Relaxed structures: FeCo2PdNi4

In FeCo2PdNi4, every Fe atom was replaced by Mn, Ru or Pt. Each began in the structure of FeCo2PdNi4, and the atoms and the lattice relaxed within its symmetry.

FeCo2PdNi4 (P-4m2), spin-polarized, relaxed in PBEsol (VASP):
{"group": "P-4m2", "cell": {"a": 3.549, "c": 7.027}, "sites": [["Co", "2g", 0, 0.5, 0.2403], ["Fe", "1a", 0, 0, 0], ["Ni", "1b", 0.5, 0.5, 0], ["Ni", "1d", 0, 0, 0.5], ["Ni", "2g", 0, 0.5, 0.7601], ["Pd", "1c", 0.5, 0.5, 0.5]]}

MnCo2PdNi4 (P-4m2), spin-polarized, relaxed in PBEsol (VASP):
{"group": "P-4m2", "cell": {"a": 3.546, "c": 7.114}, "sites": [["Co", "2g", 0, 0.5, 0.2463], ["Mn", "1a", 0, 0, 0], ["Ni", "1b", 0.5, 0.5, 0], ["Ni", "1d", 0, 0, 0.5], ["Ni", "2g", 0, 0.5, 0.7577], ["Pd", "1c", 0.5, 0.5, 0.5]]}

RuCo2PdNi4 (P-4m2), spin-polarized, relaxed in r2SCAN (VASP) (doubtful):
{"group": "P-4m2", "cell": {"a": 3.669, "c": 7.032}, "sites": [["Co", "2g", 0, 0.5, 0.245], ["Ni", "1b", 0.5, 0.5, 0], ["Ni", "1d", 0, 0, 0.5], ["Ni", "2g", 0, 0.5, 0.7521], ["Pd", "1c", 0.5, 0.5, 0.5], ["Ru", "1a", 0, 0, 0]]}

PtCo2PdNi4 (P-4m2), spin-polarized, relaxed in r2SCAN (VASP):
{"group": "P-4m2", "cell": {"a": 3.624, "c": 7.248}, "sites": [["Co", "2g", 0, 0.5, 0.2499], ["Ni", "1b", 0.5, 0.5, 0], ["Ni", "1d", 0, 0, 0.5], ["Ni", "2g", 0, 0.5, 0.75], ["Pd", "1c", 0.5, 0.5, 0.5], ["Pt", "1a", 0, 0, 0]]}
